Relaxed structures: CoPt3Cu2

One point defect at a time was put into CoPt3Cu2: Co vacancy; Co-on-Pt antisite (next to 4 Co, 1 Cu and 7 Pt). The perfect cell has 36 atoms. Its lattice was held, and the atoms relaxed.

CoPt3Cu2 (Pmm2), spin-polarized, relaxed in r2SCAN:
{"group": "Pmm2", "cell": {"a": 2.696, "b": 3.76, "c": 8.064}, "sites": [["Co", "1b", 0, 0.5, 0.0075], ["Cu", "1b", 0, 0.5, 0.3183], ["Cu", "1c", 0.5, 0, 0.1699], ["Pt", "1b", 0, 0.5, 0.6661], ["Pt", "1c", 0.5, 0, 0.48], ["Pt", "1c", 0.5, 0, 0.8584]]}

A neutral Co vacancy in CoPt3Cu2 (Pmm2), 36-atom cell, spin-polarized, relaxed in r2SCAN:
{"group": "Amm2", "cell": {"a": 8.087, "b": 7.521, "c": 16.129}, "sites": [["Co", "2a", 0, 0, 0.4991], ["Co", "4c", 0.3238, 0, 0.4971], ["Co", "4c", 0.3411, 0, 0.9983], ["Cu", "2a", 0, 0, 0.3415], ["Cu", "2a", 0, 0, 0.8384], ["Cu", "4c", 0.3329, 0, 0.8416], ["Cu", "4c", 0.3333, 0, 0.3404], ["Cu", "4e", 0.5, 0.2464, 0.4148], ["Cu", "8f", 0.1648, 0.2467, 0.9155], ["Pt", "2a", 0, 0, 0.1649], ["Pt", "2a", 0, 0, 0.6653], ["Pt", "4c", 0.3318, 0, 0.166], ["Pt", "4c", 0.3328, 0, 0.6674], ["Pt", "4e", 0.5, 0.2464, 0.5707], ["Pt", "4e", 0.5, 0.2492, 0.759], ["Pt", "8f", 0.1658, 0.2453, 0.0699], ["Pt", "8f", 0.1663, 0.2495, 0.2603]]}

A neutral Co vacancy in CoPt3Cu2 (Pmm2), 36-atom cell, spin-polarized, relaxed in PBEsol:
{"group": "Amm2", "cell": {"a": 8.035, "b": 7.407, "c": 16.082}, "sites": [["Co", "2a", 0, 0, 0.5015], ["Co", "4c", 0.3301, 0, 0.5024], ["Co", "4c", 0.3429, 0, 0.0022], ["Cu", "2a", 0, 0, 0.159], ["Cu", "2a", 0, 0, 0.6575], ["Cu", "4c", 0.3326, 0, 0.1576], ["Cu", "4c", 0.3341, 0, 0.6594], ["Cu", "4e", 0.5, 0.2476, 0.5846], ["Cu", "8f", 0.1667, 0.2489, 0.0838], ["Pt", "2a", 0, 0, 0.3359], ["Pt", "2a", 0, 0, 0.835], ["Pt", "4c", 0.3323, 0, 0.334], ["Pt", "4c", 0.3327, 0, 0.8351], ["Pt", "4e", 0.5, 0.246, 0.429], ["Pt", "4e", 0.5, 0.2485, 0.2417], ["Pt", "8f", 0.165, 0.2451, 0.93], ["Pt", "8f", 0.1663, 0.2498, 0.2404]]}

A neutral Co-on-Pt antisite (next to 4 Co, 1 Cu and 7 Pt) in CoPt3Cu2 (Pmm2), 36-atom cell, spin-polarized, relaxed in r2SCAN:
{"group": "Amm2", "cell": {"a": 8.087, "b": 7.521, "c": 16.129}, "sites": [["Co", "2b", 0.5, 0, 0.3268], ["Co", "4d", 0, 0.2487, 0.2463], ["Co", "8f", 0.3469, 0.243, 0.2494], ["Cu", "2b", 0.5, 0, 0.1679], ["Cu", "2b", 0.5, 0, 0.6662], ["Cu", "4c", 0.1682, 0, 0.6646], ["Cu", "4c", 0.1692, 0, 0.1649], ["Cu", "4d", 0, 0.2488, 0.0895], ["Cu", "8f", 0.3336, 0.2491, 0.0907], ["Pt", "2b", 0.5, 0, 0.009], ["Pt", "2b", 0.5, 0, 0.5105], ["Pt", "2b", 0.5, 0, 0.8223], ["Pt", "4c", 0.1665, 0, 0.5091], ["Pt", "4c", 0.1671, 0, 0.0083], ["Pt", "4c", 0.1675, 0, 0.8195], ["Pt", "4c", 0.1725, 0, 0.3209], ["Pt", "4d", 0, 0.25, 0.9149], ["Pt", "8f", 0.3346, 0.2465, 0.4152]]}

A neutral Co-on-Pt antisite (next to 4 Co, 1 Cu and 7 Pt) in CoPt3Cu2 (Pmm2), 36-atom cell, spin-polarized, relaxed in PBEsol:
{"group": "Amm2", "cell": {"a": 8.035, "b": 7.407, "c": 16.082}, "sites": [["Co", "2a", 0, 0, 0.1795], ["Co", "4e", 0.5, 0.2483, 0.252], ["Co", "8f", 0.1579, 0.2448, 0.2511], ["Cu", "2a", 0, 0, 0.3321], ["Cu", "2a", 0, 0, 0.8341], ["Cu", "4c", 0.3319, 0, 0.3342], ["Cu", "4c", 0.3329, 0, 0.834], ["Cu", "4e", 0.5, 0.2491, 0.4086], ["Cu", "8f", 0.1662, 0.2494, 0.4084], ["Pt", "2a", 0, 0, 0.4919], ["Pt", "2a", 0, 0, 0.6786], ["Pt", "2a", 0, 0, 0.9911], ["Pt", "4c", 0.3279, 0, 0.1796], ["Pt", "4c", 0.3328, 0, 0.4915], ["Pt", "4c", 0.3328, 0, 0.6794], ["Pt", "4c", 0.3331, 0, 0.9907], ["Pt", "4e", 0.5, 0.2489, 0.0851], ["Pt", "8f", 0.165, 0.2458, 0.0861]]}
